Relaxed structures: Cr2Tl

Biaxial strain was applied to Cr2Tl in the (001) plane. Positive strain is tensile. The atoms and the rest of the lattice relaxed, so that the only stress is the imposed one.

Cr2Tl (I4/mmm), -3% biaxial strain in the (001) plane, relaxed in PBEsol:
{"group": "I4/mmm", "cell": {"a": 2.942, "c": 10.064}, "sites": [["Cr", "4e", 0, 0, 0.3033], ["Tl", "2a", 0, 0, 0]]}

Cr2Tl (I4/mmm), -1.5% biaxial strain in the (001) plane, relaxed in PBEsol:
{"group": "I4/mmm", "cell": {"a": 2.987, "c": 9.802}, "sites": [["Cr", "4e", 0, 0, 0.3038], ["Tl", "2a", 0, 0, 0]]}

Cr2Tl (I4/mmm), +1.5% biaxial strain in the (001) plane, relaxed in PBEsol:
{"group": "I4/mmm", "cell": {"a": 3.078, "c": 9.345}, "sites": [["Cr", "4e", 0, 0, 0.305], ["Tl", "2a", 0, 0, 0]]}

Cr2Tl (I4/mmm), +3% biaxial strain in the (001) plane, relaxed in PBEsol:
{"group": "I4/mmm", "cell": {"a": 3.123, "c": 9.183}, "sites": [["Cr", "4e", 0, 0, 0.3056], ["Tl", "2a", 0, 0, 0]]}

Cr2Tl (I4/mmm), +3% biaxial strain in the (001) plane, other dimensions held, relaxed in PBEsol:
{"group": "I4/mmm", "cell": {"a": 3.123, "c": 9.549}, "sites": [["Cr", "4e", 0, 0, 0.3036], ["Tl", "2a", 0, 0, 0]]}
